LiRuAs (P-62m)

LiRuAs was derived from MgRuAs (P-62m) by replacing Mg by Li.

How was it computed?
r2SCAN: meta-GGA DFT (our DFT code), gave the structure
HSE06: hybrid DFT (our DFT code), at the r2SCAN geometry
PBEsol: plane-wave DFT (our DFT code), relaxed for itself
MACE-MPA-0: machine-learned potential, relaxed for itself

Computing times, on virtual CPUs of a shared AMD EPYC server
Method | k-points | One run
r2SCAN (our DFT code) | 6×6×9 | 44 s on 1 CPU
r2SCAN (VASP) | 6×6×9 | not given
PBEsol (our DFT code) | 6×6×9 | 26 s on 1 CPU
SCAN (VASP) | 6×6×9 | not given
HSE06 (our DFT code) | 6×6×9 | 58 s on 6 CPUs
N12-SX (VASP) | 6×6×10 | not given
MACE-MPA-0 | n/a | under 1 s on 1 CPU
PBEsol+DMFT (w2dynamics) | 12×8×8 | not given
One run is the wall time to compute the 9-atom cell from scratch, at fixed geometry with those k-points, plus any analysis of its bands, orbitals and charges, which differs between methods. N12-SX (VASP) takes its exact exchange from every second k-point along each axis. DMFT's k-points and times are for primitive cells, which can have fewer atoms, and one run covers its bands and all the iterations of its loop.

HSE06 tends to make a metal's bands too wide and its moments too large, so a GGA is often nearer to measurement. The density of states is a broadened average over interpolated bands, and can be 20% or more from the value at the Fermi level itself.

What does the calculation predict?
Property | r2SCAN | HSE06 | PBEsol | MACE-MPA-0
Formation energy (eV/atom) | −0.459 | n/a | −0.402 | −0.392
Volume per atom (Å³) | 14.16 | n/a | 13.87 | 14.03
Bulk modulus (GPa) | n/a | n/a | 126 | 100
Density of states at E_F (states/eV per atom) | 0.30 | 0.23 | 0.32 | n/a
Shear modulus (GPa) | n/a | n/a | 52 | 40
Debye temperature from elasticity (K) | n/a | n/a | 372 | 326
Highest phonon at Γ (cm⁻¹) | n/a | n/a | 436 | 371

It has no band gap in r2SCAN, and the states at the Fermi level are mainly Ru d. It has none in HSE06 or N12-SX either. TM in the program VASP has no result, as its relaxation didn't settle in 14 steps. Dynamical mean-field theory (PBEsol+DMFT in w2dynamics; U = 4.7 eV and J = 0.62 eV on Ru d; a static U of 2 eV on As p) describes the paramagnet at 600 K. Such results depend on U and J, and some true Mott insulators stay metals. The paramagnet is a Fermi liquid. It has a mass enhancement of 1.2 and no large unscreened d moment.

What is known of its stability?
At 0 K, PBEsol finds an imaginary vibration in a supercell of 144 atoms, which may only come from too few k-points.

Where are the atoms?
The crystal is hexagonal (P-62m). Its primitive cell in fractional coordinates:
a, b, c = 6.525, 6.525, 3.458 Å; α, β, γ = 90°, 90°, 120°
Li 0 0.6064 0
Li 0.6064 0 0
Li 0.3936 0.3936 0
As 0 0 0
As 0.6667 0.3333 0.5
As 0.3333 0.6667 0.5
Ru 0 0.2669 0.5
Ru 0.2669 0 0.5
Ru 0.7331 0.7331 0.5